Relaxed structures: ZnCo2S4

A uniaxial stress strained ZnCo2S4 along [001]. Positive strain is tensile. The atoms and the rest of the lattice relaxed, so that the only stress is the imposed one.

ZnCo2S4 (Fd-3m), +1% uniaxial strain along [001], relaxed in PBEsol (GPAW):
{"group": "I4_1/amd", "origin": 2, "cell": {"a": 6.693, "c": 9.59}, "sites": [["Co", "8c", 0, 0, 0], ["S", "16h", 0, 0.0302, 0.7672], ["Zn", "4b", 0, 0.25, 0.375]]}

ZnCo2S4 (Fd-3m), +2% uniaxial strain along [001], relaxed in PBEsol (GPAW):
{"group": "I4_1/amd", "origin": 2, "cell": {"a": 6.672, "c": 9.685}, "sites": [["Co", "8c", 0, 0, 0], ["S", "16h", 0, 0.0289, 0.7685], ["Zn", "4b", 0, 0.25, 0.375]]}

ZnCo2S4 (Fd-3m), +3% uniaxial strain along [001], relaxed in PBEsol (GPAW):
{"group": "I4_1/amd", "origin": 2, "cell": {"a": 6.651, "c": 9.78}, "sites": [["Co", "8c", 0, 0, 0], ["S", "16h", 0, 0.0277, 0.7698], ["Zn", "4b", 0, 0.25, 0.375]]}

ZnCo2S4 (Fd-3m), +3% uniaxial strain along [001], other dimensions held, relaxed in PBEsol (GPAW):
{"group": "I4_1/amd", "origin": 2, "cell": {"a": 6.714, "c": 9.78}, "sites": [["Co", "8c", 0, 0, 0], ["S", "16h", 0, 0.0295, 0.7691], ["Zn", "4b", 0, 0.25, 0.375]]}
